Crystal record: CoPdO3 (R3c)

CoPdO3 was modelled from CoPdO3 (R-3) by rearranging the Co and Pd atoms into a pattern of space group R3.

How was it computed?
We optimised the atoms and lattice with plane-wave r2SCAN in VASP, keeping the symmetry. For comparison we relaxed it with PBEsol (VASP) and the machine-learned potential PET-OMAD-S.

Computing times, on virtual CPUs of a shared Intel Xeon server
Method | k-points | One run
r2SCAN (VASP) | 7×7×7 | not given
r2SCAN (GPAW) | 7×7×7 | 5.2 min on 8 CPUs
PBEsol (VASP) | 7×7×7 | not given
TM (VASP) | 7×7×7 | not given
LAK (VASP) | 7×7×7 | not given
PET-OMAD-S | n/a | under 1 s on 1 CPU
One run is the wall time to compute the 10-atom cell from scratch, at fixed geometry with those k-points, plus any analysis of its bands, orbitals and charges, which differs between methods.

The properties listed below are for a state with no moment on Co. The density of states is a broadened average over interpolated bands, and can be 20% or more from the value at the Fermi level itself.

Where are the atoms?
Trigonal, R3c (No. 161, hexagonal axes), with a = 5.024 Å, c = 13.561 Å
O 18b (0.3772, 0.0144, 0.0837)
Co 6a (0, 0, 0.3485)
Pd 6a (0, 0, 0.1502)

What does the calculation predict?
Property | r2SCAN | PBEsol | PET-OMAD-S
Formation energy (eV/atom) | −0.807 | −0.724 | n/a
Volume per atom (Å³) | 9.88 | 9.72 | 9.69
Bulk modulus (GPa) | n/a | n/a | 232
Density of states at E_F (states/eV per atom) | 0.63 | 0.68 | n/a

It has no band gap in r2SCAN, and the states at the Fermi level are mainly Pd d and Co d. The hybrid HSE06 in the program VASP has no result, as it failed a test of convergence. PBEsol+DMFT in the program w2dynamics has no result, as it moved more charge than its fixed density allows.

What is known of its stability?
At 0 K, PET-OMAD-S finds no imaginary vibration in a supercell of 80 atoms.